Relaxed structures: Cd4OS3

A uniaxial stress strained Cd4OS3 along [100]. Positive strain is tensile. Indices refer to the conventional cell of the ordered crystal (Pmn21). On the hexagonal axes of the simpler crystal in which O and S aren't told apart, [100] is of the type <11-20>. The atoms and the rest of the lattice relaxed, so that the only stress is the imposed one.

Cd4OS3 (Pmn21), relaxed in PBEsol (VASP):
{"group": "Pmn2_1", "cell": {"a": 7.988, "b": 6.917, "c": 6.477}, "sites": [["Cd", "2a", 0, 0.1777, 0.5484], ["Cd", "2a", 0, 0.8722, 0.0001], ["Cd", "4b", 0.2296, 0.3217, 0.9971], ["O", "2a", 0, 0.1737, 0.889], ["S", "2a", 0, 0.8446, 0.3896], ["S", "4b", 0.2466, 0.6709, 0.8868]]}

Cd4OS3 (Pmn21), relaxed in r2SCAN (VASP):
{"group": "Pmn2_1", "cell": {"a": 8.05, "b": 6.974, "c": 6.522}, "sites": [["Cd", "2a", 0, 0.1782, 0.5495], ["Cd", "2a", 0, 0.8729, 0.9993], ["Cd", "4b", 0.2288, 0.321, 0.9967], ["O", "2a", 0, 0.1734, 0.889], ["S", "2a", 0, 0.8451, 0.3897], ["S", "4b", 0.2467, 0.6706, 0.887]]}

Cd4OS3 (Pmn21), -3% uniaxial strain along [100], relaxed in HSE06 (VASP):
{"group": "Pmn2_1", "cell": {"a": 7.82, "b": 7.077, "c": 6.578}, "sites": [["Cd", "2a", 0, 0.1783, 0.552], ["Cd", "2a", 0, 0.8744, 0.9986], ["Cd", "4b", 0.2305, 0.3222, 0.9993], ["O", "2a", 0, 0.1699, 0.888], ["S", "2a", 0, 0.8529, 0.3867], ["S", "4b", 0.2462, 0.6651, 0.8855]]}

Cd4OS3 (Pmn21), -3% uniaxial strain along [100], relaxed in PBEsol (VASP):
{"group": "Pmn2_1", "cell": {"a": 7.748, "b": 7.016, "c": 6.53}, "sites": [["Cd", "2a", 0, 0.1786, 0.5516], ["Cd", "2a", 0, 0.8737, 0.9993], ["Cd", "4b", 0.2312, 0.3224, 0.9997], ["O", "2a", 0, 0.1696, 0.888], ["S", "2a", 0, 0.8532, 0.3865], ["S", "4b", 0.246, 0.6646, 0.885]]}

Cd4OS3 (Pmn21), -3% uniaxial strain along [100], relaxed in r2SCAN (VASP):
{"group": "Pmn2_1", "cell": {"a": 7.809, "b": 7.073, "c": 6.575}, "sites": [["Cd", "2a", 0, 0.179, 0.5527], ["Cd", "2a", 0, 0.8745, 0.9985], ["Cd", "4b", 0.2304, 0.3219, 0.9993], ["O", "2a", 0, 0.1696, 0.8882], ["S", "2a", 0, 0.8537, 0.3866], ["S", "4b", 0.2461, 0.6645, 0.8852]]}

Cd4OS3 (Pmn21), -1.5% uniaxial strain along [100], relaxed in HSE06 (VASP):
{"group": "Pmn2_1", "cell": {"a": 7.941, "b": 7.03, "c": 6.553}, "sites": [["Cd", "2a", 0, 0.178, 0.5504], ["Cd", "2a", 0, 0.8734, 0.9989], ["Cd", "4b", 0.2297, 0.3217, 0.9981], ["O", "2a", 0, 0.1716, 0.8884], ["S", "2a", 0, 0.8489, 0.3882], ["S", "4b", 0.2465, 0.6679, 0.8864]]}

Cd4OS3 (Pmn21), -1.5% uniaxial strain along [100], relaxed in PBEsol (VASP):
{"group": "Pmn2_1", "cell": {"a": 7.868, "b": 6.967, "c": 6.504}, "sites": [["Cd", "2a", 0, 0.1778, 0.55], ["Cd", "2a", 0, 0.8732, 0.9999], ["Cd", "4b", 0.2303, 0.3224, 0.9984], ["O", "2a", 0, 0.1718, 0.8885], ["S", "2a", 0, 0.8486, 0.388], ["S", "4b", 0.2463, 0.668, 0.8859]]}

Cd4OS3 (Pmn21), -1.5% uniaxial strain along [100], relaxed in r2SCAN (VASP):
{"group": "Pmn2_1", "cell": {"a": 7.929, "b": 7.024, "c": 6.549}, "sites": [["Cd", "2a", 0, 0.1786, 0.5511], ["Cd", "2a", 0, 0.8738, 0.9989], ["Cd", "4b", 0.2296, 0.3215, 0.998], ["O", "2a", 0, 0.1715, 0.8886], ["S", "2a", 0, 0.8494, 0.3881], ["S", "4b", 0.2464, 0.6676, 0.8861]]}

Cd4OS3 (Pmn21), +1.5% uniaxial strain along [100], relaxed in HSE06 (VASP):
{"group": "Pmn2_1", "cell": {"a": 8.183, "b": 6.932, "c": 6.5}, "sites": [["Cd", "2a", 0, 0.177, 0.5473], ["Cd", "2a", 0, 0.8718, 0.9996], ["Cd", "4b", 0.2281, 0.3209, 0.9956], ["O", "2a", 0, 0.1754, 0.8893], ["S", "2a", 0, 0.8405, 0.3912], ["S", "4b", 0.2471, 0.6739, 0.8882]]}

Cd4OS3 (Pmn21), +1.5% uniaxial strain along [100], relaxed in PBEsol (VASP):
{"group": "Pmn2_1", "cell": {"a": 8.107, "b": 6.866, "c": 6.45}, "sites": [["Cd", "2a", 0, 0.1771, 0.5468], ["Cd", "2a", 0, 0.8712, 0.0004], ["Cd", "4b", 0.2288, 0.3212, 0.9959], ["O", "2a", 0, 0.1756, 0.8894], ["S", "2a", 0, 0.84, 0.3911], ["S", "4b", 0.247, 0.6741, 0.8877]]}

Cd4OS3 (Pmn21), +1.5% uniaxial strain along [100], relaxed in r2SCAN (VASP):
{"group": "Pmn2_1", "cell": {"a": 8.171, "b": 6.922, "c": 6.495}, "sites": [["Cd", "2a", 0, 0.1775, 0.5479], ["Cd", "2a", 0, 0.8723, 0.9998], ["Cd", "4b", 0.228, 0.3207, 0.9954], ["O", "2a", 0, 0.1756, 0.8894], ["S", "2a", 0, 0.8404, 0.3913], ["S", "4b", 0.247, 0.674, 0.8879]]}

Cd4OS3 (Pmn21), +3% uniaxial strain along [100], relaxed in HSE06 (VASP):
{"group": "Pmn2_1", "cell": {"a": 8.304, "b": 6.881, "c": 6.473}, "sites": [["Cd", "2a", 0, 0.1763, 0.5458], ["Cd", "2a", 0, 0.8709, 0], ["Cd", "4b", 0.2273, 0.3207, 0.9944], ["O", "2a", 0, 0.1773, 0.8897], ["S", "2a", 0, 0.8359, 0.3926], ["S", "4b", 0.2475, 0.6772, 0.889]]}

Cd4OS3 (Pmn21), +3% uniaxial strain along [100], relaxed in PBEsol (VASP):
{"group": "Pmn2_1", "cell": {"a": 8.227, "b": 6.812, "c": 6.422}, "sites": [["Cd", "2a", 0, 0.1759, 0.5453], ["Cd", "2a", 0, 0.8708, 0.0009], ["Cd", "4b", 0.228, 0.3214, 0.9946], ["O", "2a", 0, 0.1781, 0.8898], ["S", "2a", 0, 0.8347, 0.3927], ["S", "4b", 0.2474, 0.6779, 0.8885]]}

Cd4OS3 (Pmn21), +3% uniaxial strain along [100], relaxed in r2SCAN (VASP):
{"group": "Pmn2_1", "cell": {"a": 8.292, "b": 6.867, "c": 6.467}, "sites": [["Cd", "2a", 0, 0.1765, 0.5463], ["Cd", "2a", 0, 0.8716, 0.0004], ["Cd", "4b", 0.2272, 0.3206, 0.994], ["O", "2a", 0, 0.1779, 0.8899], ["S", "2a", 0, 0.8353, 0.3929], ["S", "4b", 0.2474, 0.6777, 0.8888]]}

Cd4OS3 (Pmn21), +3% uniaxial strain along [100], other dimensions held, relaxed in HSE06 (VASP):
{"group": "Pmn2_1", "cell": {"a": 8.304, "b": 6.982, "c": 6.527}, "sites": [["Cd", "2a", 0, 0.1763, 0.5462], ["Cd", "2a", 0, 0.8714, 0.999], ["Cd", "4b", 0.2274, 0.3206, 0.9951], ["O", "2a", 0, 0.1756, 0.8894], ["S", "2a", 0, 0.8392, 0.3918], ["S", "4b", 0.2474, 0.6748, 0.8891]]}

Cd4OS3 (Pmn21), +3% uniaxial strain along [100], other dimensions held, relaxed in PBEsol (VASP):
{"group": "Pmn2_1", "cell": {"a": 8.227, "b": 6.917, "c": 6.477}, "sites": [["Cd", "2a", 0, 0.1762, 0.5456], ["Cd", "2a", 0, 0.871, 0.9997], ["Cd", "4b", 0.2281, 0.321, 0.9954], ["O", "2a", 0, 0.1759, 0.8896], ["S", "2a", 0, 0.8386, 0.3917], ["S", "4b", 0.2473, 0.6749, 0.8888]]}

Cd4OS3 (Pmn21), +3% uniaxial strain along [100], other dimensions held, relaxed in r2SCAN (VASP):
{"group": "Pmn2_1", "cell": {"a": 8.292, "b": 6.974, "c": 6.523}, "sites": [["Cd", "2a", 0, 0.1766, 0.5468], ["Cd", "2a", 0, 0.8718, 0.9991], ["Cd", "4b", 0.2273, 0.3203, 0.9948], ["O", "2a", 0, 0.1758, 0.8897], ["S", "2a", 0, 0.8391, 0.3919], ["S", "4b", 0.2473, 0.6748, 0.8889]]}
